Relaxed structures: Hg5ZnS6

In Hg5ZnS6, one Hg atom in 20 (site 2 of 5) was replaced by Ag or Cd. All runs used one cell of 48 atoms, in which the atoms and the lattice relaxed.

Hg5ZnS6 (P3m1), relaxed in vdW-DF3-opt1 (Quantum ESPRESSO):
{"group": "P3m1", "cell": {"a": 4.104, "c": 20.347}, "sites": [["Hg", "1a", 0, 0, 0.9987], ["Hg", "1b", "1/3", "2/3", 0.17], ["Hg", "1b", "1/3", "2/3", 0.6558], ["Hg", "1c", "2/3", "1/3", 0.341], ["Hg", "1c", "2/3", "1/3", 0.8274], ["S", "1a", 0, 0, 0.3868], ["S", "1a", 0, 0, 0.8742], ["S", "1b", "1/3", "2/3", 0.0454], ["S", "1b", "1/3", "2/3", 0.5305], ["S", "1c", "2/3", "1/3", 0.2165], ["S", "1c", "2/3", "1/3", 0.703], ["Zn", "1a", 0, 0, 0.5007]]}

Hg5ZnS6 (P3m1), relaxed in r2SCAN+D3(BJ) (our DFT code):
{"group": "P3m1", "cell": {"a": 4.091, "c": 20.287}, "sites": [["Hg", "1a", 0, 0, 0.9986], ["Hg", "1b", "1/3", "2/3", 0.1698], ["Hg", "1b", "1/3", "2/3", 0.656], ["Hg", "1c", "2/3", "1/3", 0.3408], ["Hg", "1c", "2/3", "1/3", 0.8276], ["S", "1a", 0, 0, 0.3867], ["S", "1a", 0, 0, 0.8742], ["S", "1b", "1/3", "2/3", 0.0454], ["S", "1b", "1/3", "2/3", 0.5309], ["S", "1c", "2/3", "1/3", 0.2164], ["S", "1c", "2/3", "1/3", 0.7031], ["Zn", "1a", 0, 0, 0.5006]]}

Ag substituting for Hg (site 2 of 5) in Hg5ZnS6 (P3m1), 1 in 20, spin-polarized, relaxed in r2SCAN (our DFT code):
{"group": "P3m1", "cell": {"a": 8.199, "c": 20.384}, "sites": [["Ag", "1a", 0, 0, 0.1706], ["Hg", "1a", 0, 0, 0.6585], ["Hg", "1b", "1/3", "2/3", 0.3418], ["Hg", "1b", "1/3", "2/3", 0.8291], ["Hg", "1c", "2/3", "1/3", 0.0018], ["Hg", "3d", 0.0042, 0.5021, 0.1718], ["Hg", "3d", 0.1683, 0.3366, 0.0041], ["Hg", "3d", 0.3255, 0.1628, 0.3433], ["Hg", "3d", 0.3319, 0.166, 0.8315], ["Hg", "3d", 0.5003, 0.0006, 0.6595], ["S", "1a", 0, 0, 0.2933], ["S", "1a", 0, 0, 0.7833], ["S", "1b", "1/3", "2/3", 0.4677], ["S", "1b", "1/3", "2/3", 0.9539], ["S", "1c", "2/3", "1/3", 0.1263], ["S", "1c", "2/3", "1/3", 0.613], ["S", "3d", 0.1639, 0.3277, 0.1269], ["S", "3d", 0.167, 0.334, 0.6132], ["S", "3d", 0.3318, 0.1659, 0.9556], ["S", "3d", 0.3335, 0.1667, 0.4686], ["S", "3d", 0.5007, 0.0014, 0.7839], ["S", "3d", 0.5011, 0.0022, 0.2964], ["Zn", "1c", "2/3", "1/3", 0.4989], ["Zn", "3d", 0.167, 0.3339, 0.4992]]}

Ag substituting for Hg (site 2 of 5) in Hg5ZnS6 (P3m1), 1 in 20, spin-polarized, relaxed in PBEsol (our DFT code):
{"group": "P3m1", "cell": {"a": 8.145, "c": 20.149}, "sites": [["Ag", "1a", 0, 0, 0.171], ["Hg", "1a", 0, 0, 0.6589], ["Hg", "1b", "1/3", "2/3", 0.3416], ["Hg", "1b", "1/3", "2/3", 0.8301], ["Hg", "1c", "2/3", "1/3", 0.0017], ["Hg", "3d", 0.0048, 0.5024, 0.1709], ["Hg", "3d", 0.1676, 0.3352, 0.0038], ["Hg", "3d", 0.3268, 0.1634, 0.3425], ["Hg", "3d", 0.3326, 0.1663, 0.8311], ["Hg", "3d", 0.5001, 0.0003, 0.6594], ["S", "1a", 0, 0, 0.293], ["S", "1a", 0, 0, 0.784], ["S", "1b", "1/3", "2/3", 0.4678], ["S", "1b", "1/3", "2/3", 0.9552], ["S", "1c", "2/3", "1/3", 0.1266], ["S", "1c", "2/3", "1/3", 0.6137], ["S", "3d", 0.1627, 0.3253, 0.1275], ["S", "3d", 0.1668, 0.3337, 0.6138], ["S", "3d", 0.3321, 0.166, 0.9558], ["S", "3d", 0.3334, 0.1667, 0.4683], ["S", "3d", 0.5003, 0.0006, 0.7844], ["S", "3d", 0.5009, 0.0017, 0.2962], ["Zn", "1c", "2/3", "1/3", 0.4987], ["Zn", "3d", 0.1669, 0.3337, 0.4989]]}

Ag substituting for Hg (site 2 of 5) in Hg5ZnS6 (P3m1), 1 in 20, spin-polarized, relaxed in r2SCAN+D3(BJ) (our DFT code):
{"group": "P3m1", "cell": {"a": 8.148, "c": 20.309}, "sites": [["Ag", "1a", 0, 0, 0.1707], ["Hg", "1a", 0, 0, 0.6583], ["Hg", "1b", "1/3", "2/3", 0.342], ["Hg", "1b", "1/3", "2/3", 0.8289], ["Hg", "1c", "2/3", "1/3", 0.0019], ["Hg", "3d", 0.0041, 0.502, 0.1721], ["Hg", "3d", 0.1686, 0.3371, 0.0044], ["Hg", "3d", 0.3252, 0.1626, 0.3437], ["Hg", "3d", 0.3315, 0.1658, 0.8318], ["Hg", "3d", 0.5004, 0.0008, 0.6596], ["S", "1a", 0, 0, 0.293], ["S", "1a", 0, 0, 0.7829], ["S", "1b", "1/3", "2/3", 0.4677], ["S", "1b", "1/3", "2/3", 0.9535], ["S", "1c", "2/3", "1/3", 0.1261], ["S", "1c", "2/3", "1/3", 0.6126], ["S", "3d", 0.1638, 0.3277, 0.1269], ["S", "3d", 0.1671, 0.3342, 0.6129], ["S", "3d", 0.3315, 0.1658, 0.9555], ["S", "3d", 0.3335, 0.1667, 0.4687], ["S", "3d", 0.5009, 0.0018, 0.7837], ["S", "3d", 0.5012, 0.0025, 0.2964], ["Zn", "1c", "2/3", "1/3", 0.4987], ["Zn", "3d", 0.167, 0.3341, 0.499]]}

Cd substituting for Hg (site 2 of 5) in Hg5ZnS6 (P3m1), 1 in 20, relaxed in r2SCAN (our DFT code):
{"group": "P3m1", "cell": {"a": 8.228, "c": 20.358}, "sites": [["Cd", "1a", 0, 0, 0.1706], ["Hg", "1a", 0, 0, 0.6592], ["Hg", "1b", "1/3", "2/3", 0.3437], ["Hg", "1b", "1/3", "2/3", 0.8304], ["Hg", "1c", "2/3", "1/3", 0.0011], ["Hg", "3d", 0.1667, 0.3335, 0.0016], ["Hg", "3d", 0.3314, 0.1657, 0.3435], ["Hg", "3d", 0.3333, 0.1666, 0.8303], ["Hg", "3d", 0.5, 0, 0.1725], ["Hg", "3d", 0.5001, 0.0001, 0.6592], ["S", "1a", 0, 0, 0.2951], ["S", "1a", 0, 0, 0.7838], ["S", "1b", "1/3", "2/3", 0.469], ["S", "1b", "1/3", "2/3", 0.9551], ["S", "1c", "2/3", "1/3", 0.1258], ["S", "1c", "2/3", "1/3", 0.6134], ["S", "3d", 0, 0.5, 0.7839], ["S", "3d", 0.166, 0.3321, 0.1263], ["S", "3d", 0.1667, 0.3333, 0.6135], ["S", "3d", 0.3331, 0.1666, 0.4688], ["S", "3d", 0.3331, 0.1666, 0.9549], ["S", "3d", 0.5001, 0.0002, 0.2971], ["Zn", "1c", "2/3", "1/3", 0.4994], ["Zn", "3d", 0.1667, 0.3333, 0.4996]]}

Cd substituting for Hg (site 2 of 5) in Hg5ZnS6 (P3m1), 1 in 20, relaxed in PBEsol (our DFT code):
{"group": "P3m1", "cell": {"a": 8.167, "c": 20.165}, "sites": [["Cd", "1a", 0, 0, 0.1708], ["Hg", "1a", 0, 0, 0.6591], ["Hg", "1b", "1/3", "2/3", 0.3434], ["Hg", "1b", "1/3", "2/3", 0.8303], ["Hg", "1c", "2/3", "1/3", 0.001], ["Hg", "3d", 0.1666, 0.3331, 0.0014], ["Hg", "3d", 0.3319, 0.166, 0.3432], ["Hg", "3d", 0.3333, 0.1667, 0.83], ["Hg", "3d", 0.5, 0, 0.1722], ["Hg", "3d", 0.5, 0, 0.6591], ["S", "1a", 0, 0, 0.2955], ["S", "1a", 0, 0, 0.7841], ["S", "1b", "1/3", "2/3", 0.4691], ["S", "1b", "1/3", "2/3", 0.9554], ["S", "1c", "2/3", "1/3", 0.1259], ["S", "1c", "2/3", "1/3", 0.614], ["S", "3d", 0.0002, 0.5001, 0.7842], ["S", "3d", 0.166, 0.332, 0.1264], ["S", "3d", 0.1667, 0.3333, 0.6141], ["S", "3d", 0.3332, 0.1666, 0.4688], ["S", "3d", 0.3332, 0.1666, 0.955], ["S", "3d", 0.5, 0.0001, 0.2971], ["Zn", "1c", "2/3", "1/3", 0.4991], ["Zn", "3d", 0.1666, 0.3333, 0.4993]]}

Cd substituting for Hg (site 2 of 5) in Hg5ZnS6 (P3m1), 1 in 20, relaxed in vdW-DF3-opt1 (Quantum ESPRESSO):
{"group": "P3m1", "cell": {"a": 8.205, "c": 20.335}, "sites": [["Cd", "1a", 0, 0, 0.1708], ["Hg", "1a", 0, 0, 0.6589], ["Hg", "1b", "1/3", "2/3", 0.3441], ["Hg", "1b", "1/3", "2/3", 0.8304], ["Hg", "1c", "2/3", "1/3", 0.0012], ["Hg", "3d", 0.1667, 0.3333, 0.0019], ["Hg", "3d", 0.3311, 0.1656, 0.3439], ["Hg", "3d", 0.3332, 0.1666, 0.8301], ["Hg", "3d", 0.5001, 0.0001, 0.659], ["Hg", "3d", 0.5001, 0.0003, 0.1729], ["S", "1a", 0, 0, 0.295], ["S", "1a", 0, 0, 0.7835], ["S", "1b", "1/3", "2/3", 0.4695], ["S", "1b", "1/3", "2/3", 0.955], ["S", "1c", "2/3", "1/3", 0.1257], ["S", "1c", "2/3", "1/3", 0.613], ["S", "3d", 0.0001, 0.5, 0.7836], ["S", "3d", 0.166, 0.3319, 0.1264], ["S", "3d", 0.1667, 0.3333, 0.6132], ["S", "3d", 0.3331, 0.1665, 0.9547], ["S", "3d", 0.3331, 0.1665, 0.4692], ["S", "3d", 0.5001, 0.0002, 0.2973], ["Zn", "1c", "2/3", "1/3", 0.4989], ["Zn", "3d", 0.1667, 0.3333, 0.4992]]}

Cd substituting for Hg (site 2 of 5) in Hg5ZnS6 (P3m1), 1 in 20, relaxed in r2SCAN+D3(BJ) (our DFT code):
{"group": "P3m1", "cell": {"a": 8.179, "c": 20.277}, "sites": [["Cd", "1a", 0, 0, 0.1706], ["Hg", "1a", 0, 0, 0.6592], ["Hg", "1b", "1/3", "2/3", 0.344], ["Hg", "1b", "1/3", "2/3", 0.8304], ["Hg", "1c", "2/3", "1/3", 0.0012], ["Hg", "3d", 0.1667, 0.3335, 0.0018], ["Hg", "3d", 0.3312, 0.1656, 0.3438], ["Hg", "3d", 0.3332, 0.1666, 0.8303], ["Hg", "3d", 0.5001, 0.0002, 0.1727], ["Hg", "3d", 0.5001, 0.0002, 0.6593], ["S", "1a", 0, 0, 0.295], ["S", "1a", 0, 0, 0.7836], ["S", "1b", "1/3", "2/3", 0.4691], ["S", "1b", "1/3", "2/3", 0.955], ["S", "1c", "2/3", "1/3", 0.1257], ["S", "1c", "2/3", "1/3", 0.6131], ["S", "3d", 0, 0.5, 0.7837], ["S", "3d", 0.1661, 0.3322, 0.1263], ["S", "3d", 0.1667, 0.3334, 0.6133], ["S", "3d", 0.3331, 0.1665, 0.9548], ["S", "3d", 0.3331, 0.1666, 0.4689], ["S", "3d", 0.5001, 0.0003, 0.2971], ["Zn", "1c", "2/3", "1/3", 0.4991], ["Zn", "3d", 0.1667, 0.3333, 0.4994]]}
